Na2LiInBrCl5 (P1)

This crystal was derived from Na2LiInBr6 (R3) by replacing 83.3% of the Br by Cl in an ordered pattern.

How was it computed?
r2SCAN: meta-GGA DFT (our DFT code), gave the structure
HSE06: hybrid DFT (our DFT code), at the r2SCAN geometry
PBEsol: plane-wave DFT (our DFT code), relaxed for itself

Computing times, on virtual CPUs of a shared AMD EPYC server
Method | k-points | One run
r2SCAN (our DFT code) | 4×4×4 | 1.7 min on 1 CPU
PBEsol (our DFT code) | 4×4×4 | 47 s on 1 CPU
TASK (GPAW) | 4×4×4 | not given
HSE06 (our DFT code) | 3×3×3 | 54 s on 1 CPU
One run is the wall time to compute the 10-atom cell from scratch, at fixed geometry with those k-points, plus any analysis of its bands, orbitals and charges, which differs between methods.

The formation energy's elemental references include the Br2 molecule.

Where are the atoms?
The crystal is triclinic, P1 (No. 1), with a = 6.654 Å, b = 6.664 Å, c = 7.611 Å, α = 89.1°, β = 65.4°, γ = 60.2°. Its sites are Li (0.348, 0.840, 0.475); Na (0.023, 0.977, 0.993), (0.983, 0.507, 0.517); Cl (0.216, 0.210, 0.723), (0.500, 0.564, 0.727), (0.850, 0.926, 0.727), (0.783, 0.803, 0.298), (0.110, 0.094, 0.299); Br (0.502, 0.420, 0.271); In (0.650, 0.175, 0.523).

What is known of its stability?
At 0 K, r2SCAN finds no imaginary vibration at the zone centre.

What does the calculation predict?
Band gap (eV): r2SCAN gives 4.12, HSE06 gives 4.85, PBEsol gives 3.50
Formation energy (eV/atom): r2SCAN gives −1.774, PBEsol gives −1.561
Volume per atom (Å³): r2SCAN gives 25.83, PBEsol gives 25.78
Mean static permittivity: r2SCAN gives 6.4, PBEsol gives 6.5
Bulk modulus (GPa): PBEsol gives 15

In r2SCAN the gap is nearly direct; the valence edge is mainly Br p and Cl p; the conduction edge is mainly In s and Cl p.